Relaxed structures: Ta2VNbO10

Hydrostatic pressure was applied to Ta2VNbO10. The atoms and the lattice relaxed at each pressure.

Ta2VNbO10 (Amm2), at 5 GPa, relaxed in PBE (VASP):
{"group": "Amm2", "cell": {"a": 6.94, "b": 6.975, "c": 9.116}, "sites": [["Nb", "2b", 0.5, 0, 0.2946], ["O", "2a", 0, 0, 0.9868], ["O", "2b", 0.5, 0, 0.5052], ["O", "4c", 0.2099, 0, 0.6956], ["O", "4c", 0.2862, 0, 0.1753], ["O", "4d", 0, 0.223, 0.3084], ["O", "4e", 0.5, 0.2198, 0.8248], ["Ta", "2a", 0, 0, 0.1982], ["Ta", "2b", 0.5, 0, 0.7107], ["V", "2a", 0, 0, 0.7963]]}

Ta2VNbO10 (Amm2), at 10 GPa, relaxed in PBE (VASP):
{"group": "Amm2", "cell": {"a": 6.827, "b": 6.863, "c": 8.936}, "sites": [["Nb", "2b", 0.5, 0, 0.2924], ["O", "2a", 0, 0, 0.9867], ["O", "2b", 0.5, 0, 0.5055], ["O", "4c", 0.2084, 0, 0.6877], ["O", "4c", 0.2873, 0, 0.1674], ["O", "4d", 0, 0.2222, 0.3158], ["O", "4e", 0.5, 0.2193, 0.8329], ["Ta", "2a", 0, 0, 0.2004], ["Ta", "2b", 0.5, 0, 0.7133], ["V", "2a", 0, 0, 0.7942]]}

Ta2VNbO10 (Amm2), at 15 GPa, relaxed in PBE (VASP):
{"group": "Amm2", "cell": {"a": 6.727, "b": 6.769, "c": 8.786}, "sites": [["Nb", "2b", 0.5, 0, 0.2908], ["O", "2a", 0, 0, 0.9866], ["O", "2b", 0.5, 0, 0.5059], ["O", "4c", 0.2074, 0, 0.6809], ["O", "4c", 0.2882, 0, 0.1609], ["O", "4d", 0, 0.2218, 0.3218], ["O", "4e", 0.5, 0.219, 0.8397], ["Ta", "2a", 0, 0, 0.202], ["Ta", "2b", 0.5, 0, 0.7158], ["V", "2a", 0, 0, 0.7922]]}

Ta2VNbO10 (Amm2), at 20 GPa, relaxed in PBE (VASP):
{"group": "Amm2", "cell": {"a": 6.636, "b": 6.686, "c": 8.664}, "sites": [["Nb", "2b", 0.5, 0, 0.2897], ["O", "2a", 0, 0, 0.9863], ["O", "2b", 0.5, 0, 0.5065], ["O", "4c", 0.2067, 0, 0.6751], ["O", "4c", 0.289, 0, 0.1554], ["O", "4d", 0, 0.2214, 0.3267], ["O", "4e", 0.5, 0.2188, 0.8456], ["Ta", "2a", 0, 0, 0.2032], ["Ta", "2b", 0.5, 0, 0.7182], ["V", "2a", 0, 0, 0.7903]]}
